Relaxed structures: Ag2Se

Films of Ag2Se with (100) faces were cut to different thicknesses. Each has the bulk's composition, and bare surfaces. The in-plane lattice was held at the bulk's, and all atoms relaxed.

Ag2Se (P212121), relaxed in PBEsol (VASP):
{"group": "P2_12_12_1", "cell": {"a": 4.504, "b": 6.917, "c": 7.338}, "sites": [["Ag", "4a", 0.0106, 0.2315, 0.8749], ["Ag", "4a", 0.1892, 0.6214, 0.045], ["Se", "4a", 0.1209, 0.9935, 0.1712]]}

The (100) surface of Ag2Se (P212121), 4.5 Å film, relaxed in PBEsol (VASP):
12
Lattice="6.9165 0 0 0 7.3401 0 0 0 16.9496" pbc="T T F"
Se 3.672 3.628 6.709
Se 6.809 6.905 6.808
Ag 6.024 1.929 7.093
Ag 1.494 3.347 8.056
Ag 3.129 5.642 8.218
Ag 5.524 4.24 8.427
Ag 1.392 0.57 8.522
Ag 3.787 1.971 8.731
Ag 5.422 7.017 8.894
Ag 0.893 5.599 9.856
Se 0.107 3.235 10.142
Se 3.245 7.298 10.241

The (100) surface of Ag2Se (P212121), 6.7 Å film, relaxed in PBEsol (VASP):
18
Lattice="6.9165 0 0 0 7.3401 0 0 0 19.1986" pbc="T T F"
Se 3.8 3.665 6.947
Se 0.181 6.903 6.999
Ag 5.62 1.747 7.558
Ag 6.49 4.45 7.698
Ag 2.291 5.556 7.971
Ag 1.722 2.735 8.248
Ag 4.914 6.508 8.382
Se 3.153 0.698 9.294
Ag 4.016 3.915 9.569
Ag 0.557 7.095 9.629
Se 6.612 2.972 9.904
Ag 1.455 4.502 10.817
Ag 5.18 0.935 10.951
Ag 5.75 5.455 11.228
Ag 3.032 6.56 11.501
Ag 2.162 1.923 11.641
Se 3.64 4.107 12.199
Se 0.342 0.005 12.252

The (100) surface of Ag2Se (P212121), 9.0 Å film, relaxed in PBEsol (VASP):
24
Lattice="6.9165 0 0 0 7.3401 0 0 0 21.4475" pbc="T T F"
Se 3.63 3.505 6.475
Se 0.098 7.218 6.483
Ag 5.547 5.174 6.641
Ag 5.38 1.751 6.665
Ag 1.863 2.84 8.209
Ag 1.605 7.318 8.463
Ag 3.529 5.093 8.586
Ag 5.715 7.09 8.767
Se 6.614 3.781 9.081
Ag 4.395 2.298 9.253
Se 3.507 7.234 10.05
Ag 0.097 1.75 10.497
Ag 6.819 5.42 10.951
Se 3.409 3.564 11.397
Ag 2.522 5.968 12.195
Se 0.303 0.111 12.367
Ag 1.202 3.42 12.681
Ag 3.388 1.423 12.862
Ag 5.312 3.648 12.984
Ag 5.054 6.51 13.239
Ag 1.369 1.503 14.806
Ag 1.536 5.421 14.782
Se 6.818 3.548 14.965
Se 3.287 7.175 14.973
